NiVAs2 (Pmn21)

This crystal was modelled from CoVAs2 (Pmn21; itself made from CoAs by substitution) by replacing Co by Ni.

We optimised the atoms and lattice with plane-wave PBEsol in VASP, keeping the symmetry. We then ran r2SCAN (VASP) and PBE (Quantum ESPRESSO) on the result. For comparison we relaxed it with the machine-learned potential MACE-MPA-0.

Computing times, on virtual CPUs of a shared server
Method | k-points | One run
PBEsol (VASP) | 11×7×6 | not given
PBE (Quantum ESPRESSO) | 11×7×6 | 3.1 min on 16 CPUs
r2SCAN (VASP) | 11×7×6 | not given
MACE-MPA-0 | n/a | under 1 s on 1 CPU
One run is the wall time to compute the 8-atom cell from scratch, at fixed geometry with those k-points, plus any analysis of its bands, orbitals and charges, which differs between methods.

The density of states is a broadened average over interpolated bands, and can be 20% or more from the value at the Fermi level itself. The spins were started parallel, and another order may lie lower.

The crystal is orthorhombic, Pmn21 (No. 31), with a = 3.367 Å, b = 5.538 Å, c = 6.147 Å. Its sites are V 2a (0, 0.761, 0.803); Ni 2a (0, 0.253, 0.692); As 2a (0, 0.939, 0.423), 2a (0, 0.460, 0.081).

Property | Method and value
Formation energy (eV/atom) | PBEsol gives −0.406, MACE-MPA-0 gives −0.363
Spin moment per atom (μB) | PBEsol gives 0.20, r2SCAN gives 0.26, PBE gives 0.22
Volume per atom (Å³) | PBEsol gives 14.33, MACE-MPA-0 gives 14.94
Bulk modulus (GPa) | MACE-MPA-0 gives 110
Density of states at E_F (states/eV per atom) | PBEsol gives 0.68, r2SCAN gives 0.36, PBE gives 0.61

It has no band gap in PBEsol, and the states at the Fermi level are mainly V d and Ni d. All-electron LDA (VWN) in the program FLEUR disagrees on the spin moment per atom, giving 0.00 μB.

At 0 K, MACE-MPA-0 finds no imaginary vibration in a supercell of 16 atoms.